TiFePt2Ni4 (Pmmm)

TiFePt2Ni4 was built from MnFePt2Ni4 (Pmmm; itself made from Ni3Fe by substitution) by replacing Mn by Ti.

VASP relaxed the cell in LDA, with PBE PAW potentials (Ti_sv, Fe, Ni, Pt), a 500 eV cutoff, Gaussian smearing of 0.1 eV. A copy was also relaxed with the machine-learned potential PET-OMat-S.

Computing times, on virtual CPUs of a shared server
Method | k-points | One run
LDA (VASP) | 10×11×5 | 3.3 min on 6 CPUs
PET-OMat-S | n/a | under 1 s on 1 CPU
One run is the wall time to compute the 8-atom cell from scratch, at fixed geometry with those k-points, plus any analysis of its bands, orbitals and charges, which differs between methods.

The density of states is a broadened average over interpolated bands, and can be 20% or more from the value at the Fermi level itself. The spins were started parallel, and another order may lie lower.

Property | LDA | PET-OMat-S
Formation energy (eV/atom) | −0.402 | −0.407
Spin moment per atom (μB) | 0.59 | n/a
Volume per atom (Å³) | 11.93 | 12.69
Bulk modulus (GPa) | n/a | 195
Density of states at E_F (states/eV per atom) | 0.68 | n/a

It has no band gap in LDA, and the states at the Fermi level are mainly Ni d and Fe d.

At 0 K, PET-OMat-S finds no imaginary vibration in a supercell of 32 atoms.

The crystal is orthorhombic (Pmmm). Its primitive cell in extended XYZ format, in Å:
8
Lattice="3.6432 0 0 0 3.5991 0 0 0 7.2796" pbc="T T T"
Ti 0 0 3.64
Fe 0 0 0
Ni 0 1.8 5.501
Ni 1.822 1.8 0
Ni 0 1.8 1.779
Ni 1.822 1.8 3.64
Pt 1.822 0 5.483
Pt 1.822 0 1.797